Relaxed structures: SrLaSi4

In SrLaSi4, one Sr atom in 9 was replaced by Ba or Ta. All runs used one cell of 54 atoms, in which the atoms and the lattice relaxed.

SrLaSi4 (I-4m2), relaxed in PBEsol:
{"group": "I-4m2", "cell": {"a": 4.367, "c": 13.568}, "sites": [["La", "2d", 0, 0.5, 0.75], ["Si", "4e", 0, 0, 0.4134], ["Si", "4f", 0, 0.5, 0.1656], ["Sr", "2a", 0, 0, 0]]}

Ba substituting for Sr in SrLaSi4 (I-4m2), 1 in 9, relaxed in r2SCAN:
{"group": "I-4m2", "cell": {"a": 13.372, "c": 13.613}, "sites": [["Ba", "2a", 0, 0, 0], ["La", "2c", 0, 0.5, 0.25], ["La", "8h", 0.1661, 0.3339, 0.75], ["La", "8i", 0, 0.1669, 0.2501], ["Si", "4e", 0, 0, 0.4133], ["Si", "4f", 0, 0.5, 0.6658], ["Si", "8i", 0, 0.1672, 0.665], ["Si", "8i", 0, 0.1696, 0.8328], ["Si", "8i", 0, 0.3332, 0.4131], ["Si", "8i", 0, 0.3335, 0.5862], ["Si", "16j", 0.1664, 0.3331, 0.334], ["Si", "16j", 0.1679, 0.1686, 0.9132], ["Sr", "8g", 0.1665, 0.1665, 0.5], ["Sr", "8i", 0, 0.3336, 0.0003]]}

Ba substituting for Sr in SrLaSi4 (I-4m2), 1 in 9, relaxed in PBEsol:
{"group": "I-4m2", "cell": {"a": 13.129, "c": 13.588}, "sites": [["Ba", "2a", 0, 0, 0], ["La", "2c", 0, 0.5, 0.25], ["La", "8h", 0.1661, 0.3339, 0.75], ["La", "8i", 0, 0.1668, 0.2501], ["Si", "4e", 0, 0, 0.4133], ["Si", "4f", 0, 0.5, 0.6656], ["Si", "8i", 0, 0.1671, 0.6649], ["Si", "8i", 0, 0.1694, 0.8332], ["Si", "8i", 0, 0.3331, 0.4131], ["Si", "8i", 0, 0.3335, 0.5863], ["Si", "16j", 0.1666, 0.3331, 0.3342], ["Si", "16j", 0.1675, 0.1685, 0.9132], ["Sr", "8g", 0.1665, 0.1665, 0.5], ["Sr", "8i", 0, 0.3336, 0.0004]]}

Ta substituting for Sr in SrLaSi4 (I-4m2), 1 in 9, relaxed in r2SCAN:
54
Lattice="-6.6399 6.5801 6.7496 -6.6399 -6.5801 6.7496 6.7163 -6.5801 6.8223" pbc="T T T"
Si -0.072 -1.918 2.015
La -2.302 0.002 3.323
Si -0.008 -2.111 4.371
Si -0.002 -4.327 5.542
Si 4.282 -4.496 5.624
Si -4.423 -4.437 5.614
Si -4.483 0.002 5.556
Si -0.034 0.002 5.584
Sr -2.233 -2.176 6.739
Sr -2.233 2.181 6.739
Sr 2.184 -2.143 6.769
Ta -5.7 -6.578 6.928
Si -4.375 -4.447 7.921
Si 0.036 -4.312 7.902
Si -4.352 0.002 7.9
Si 4.36 -4.312 7.967
Si -0.148 0.002 7.964
Si -6.712 -4.657 8.764
Si -6.595 0.002 8.944
Si -2.146 -4.392 9.024
Si 2.208 -4.354 9.033
Si -2.248 0.002 9.203
La -4.455 -2.267 10.088
La -8.883 -2.178 10.121
La -8.883 2.183 10.121
La -4.455 2.271 10.088
La -4.334 -6.578 10.189
La 0.034 -6.578 10.167
La -0.018 -2.126 10.261
Si -6.648 -4.465 11.12
Si -6.566 0.002 11.234
Si -2.173 -8.805 11.319
Si 2.229 -8.809 11.324
Si -2.173 -4.351 11.319
Si 2.229 -4.347 11.324
Si -10.964 0.002 11.328
Si -6.642 -2.248 12.292
Si -2.161 -6.578 12.409
Si -11.062 -2.139 12.364
Si -2.358 -2.08 12.374
Si -1.17 0.002 12.488
Sr -4.456 -4.433 13.518
Sr -8.734 0.002 13.491
Sr -4.42 0.002 13.512
Sr 0.031 -8.832 13.572
Sr 0.031 -4.324 13.572
Si -6.604 -2.263 14.652
Si -2.28 -2.264 14.717
Si -11.015 -2.128 14.67
Si -2.171 -6.578 14.759
Si -4.528 -6.578 15.823
Si -8.786 -2.184 15.773
Si -4.432 -2.221 15.783
La -6.658 -4.449 17.011

Ta substituting for Sr in SrLaSi4 (I-4m2), 1 in 9, relaxed in PBEsol:
54
Lattice="-6.5243 6.4602 6.7177 -6.5243 -6.4602 6.7177 6.6155 -6.4602 6.8061" pbc="T T T"
Si -0.061 -1.869 2.004
La -2.263 0.002 3.318
Si -0.021 -2.08 4.361
Si -0.008 -4.251 5.525
Si 4.196 -4.425 5.563
Si -4.331 -4.342 5.592
Si -4.414 0.002 5.555
Si -0.029 0.002 5.584
Sr -2.19 -2.123 6.737
Sr 2.151 -2.108 6.74
Sr -2.19 2.127 6.737
Ta -5.614 -6.458 6.896
Si -4.285 -4.353 7.898
Si 4.317 -4.277 7.914
Si 0.041 -4.234 7.882
Si -4.256 0.002 7.902
Si -0.137 0.002 7.974
Si -6.585 -4.587 8.721
Si -6.497 0.002 8.895
Si -2.104 -8.601 8.991
Si -2.104 -4.315 8.991
Si 2.192 -4.278 8.993
Si -2.192 0.002 9.339
La -4.396 -2.226 10.045
La -4.396 2.23 10.045
La -4.26 -6.458 10.142
La 0.047 -6.458 10.132
La -8.726 -2.157 10.066
La -8.726 2.161 10.066
La 0.028 -2.11 10.224
Si -6.545 -4.376 11.079
Si -6.474 0.002 11.188
Si -2.124 -8.652 11.285
Si 2.222 -8.632 11.289
Si -2.124 -4.264 11.285
Si 2.222 -4.284 11.289
Si -10.75 0.002 11.269
Si -6.532 -2.205 12.243
Si -10.856 -2.114 12.309
Si -2.328 -2.031 12.281
Si -1.091 0.002 12.267
Si -2.115 -6.458 12.36
Sr -8.588 0.002 13.439
Sr -4.348 0.002 13.447
Sr 0.046 -8.675 13.521
Sr -4.373 -4.348 13.458
Sr 0.046 -4.241 13.521
Si -6.484 -2.222 14.599
Si -2.207 -2.179 14.632
Si -10.809 -2.102 14.616
Si -2.144 -6.458 14.703
Si -4.332 -2.178 15.711
Si -4.42 -6.458 15.752
La -6.496 -4.345 16.941
